Relaxed structures: GaBr2

Hydrostatic pressure was applied to GaBr2. The atoms and the lattice relaxed at each pressure.

GaBr2 (C2/m), relaxed in LDA (GPAW):
{"group": "C2/m", "cell": {"a": 9.526, "b": 7.121, "c": 5.266, "beta": 103.21}, "sites": [["Br", "4g", 0, 0.2453, 0], ["Br", "4i", 0.1793, 0.5, 0.5544], ["Ga", "4i", 0.0697, 0, 0.3353]]}

GaBr2 (C2/m), at 1.5 GPa, relaxed in r2SCAN+rVV10 (VASP):
{"group": "C2/m", "cell": {"a": 9.528, "b": 7.103, "c": 5.257, "beta": 102.59}, "sites": [["Br", "4g", 0, 0.2457, 0], ["Br", "4i", 0.1825, 0.5, 0.5605], ["Ga", "4i", 0.0693, 0, 0.3342]]}

GaBr2 (C2/m), at 1.5 GPa, relaxed in rev-vdW-DF2 (VASP):
{"group": "C2/m", "cell": {"a": 9.554, "b": 7.115, "c": 5.295, "beta": 102.76}, "sites": [["Br", "4g", 0, 0.2478, 0], ["Br", "4i", 0.1802, 0.5, 0.5601], ["Ga", "4i", 0.07, 0, 0.3349]]}

GaBr2 (C2/m), at 1.5 GPa, relaxed in LDA (GPAW):
{"group": "C2/m", "cell": {"a": 9.362, "b": 6.827, "c": 5.259, "beta": 103.41}, "sites": [["Br", "4g", 0, 0.2532, 0], ["Br", "4i", 0.1753, 0.5, 0.5563], ["Ga", "4i", 0.0695, 0, 0.3356]]}

GaBr2 (C2/m), at 3 GPa, relaxed in r2SCAN+rVV10 (VASP):
{"group": "C2/m", "cell": {"a": 9.38, "b": 6.891, "c": 5.249, "beta": 102.88}, "sites": [["Br", "4g", 0, 0.251, 0], ["Br", "4i", 0.1793, 0.5, 0.5612], ["Ga", "4i", 0.0689, 0, 0.3343]]}

GaBr2 (C2/m), at 3 GPa, relaxed in rev-vdW-DF2 (VASP):
{"group": "C2/m", "cell": {"a": 9.4, "b": 6.891, "c": 5.282, "beta": 103.04}, "sites": [["Br", "4g", 0, 0.2533, 0], ["Br", "4i", 0.1769, 0.5, 0.5609], ["Ga", "4i", 0.0695, 0, 0.3351]]}

GaBr2 (C2/m), at 3 GPa, relaxed in LDA (GPAW):
{"group": "C2/m", "cell": {"a": 9.251, "b": 6.673, "c": 5.236, "beta": 103.51}, "sites": [["Br", "4g", 0, 0.2572, 0], ["Br", "4i", 0.173, 0.5, 0.5571], ["Ga", "4i", 0.0694, 0, 0.336]]}

GaBr2 (C2/m), at 6 GPa, relaxed in r2SCAN+rVV10 (VASP):
{"group": "C2/m", "cell": {"a": 9.183, "b": 6.65, "c": 5.203, "beta": 103.13}, "sites": [["Br", "4g", 0, 0.2567, 0], ["Br", "4i", 0.1753, 0.5, 0.5617], ["Ga", "4i", 0.0689, 0, 0.335]]}

GaBr2 (C2/m), at 6 GPa, relaxed in rev-vdW-DF2 (VASP):
{"group": "C2/m", "cell": {"a": 9.198, "b": 6.643, "c": 5.23, "beta": 103.37}, "sites": [["Br", "4g", 0, 0.2591, 0], ["Br", "4i", 0.1732, 0.5, 0.5619], ["Ga", "4i", 0.0691, 0, 0.3357]]}

GaBr2 (C2/m), at 6 GPa, relaxed in LDA (GPAW):
{"group": "C2/m", "cell": {"a": 9.089, "b": 6.483, "c": 5.182, "beta": 103.65}, "sites": [["Br", "4g", 0, 0.2618, 0], ["Br", "4i", 0.17, 0.5, 0.5582], ["Ga", "4i", 0.0693, 0, 0.3367]]}
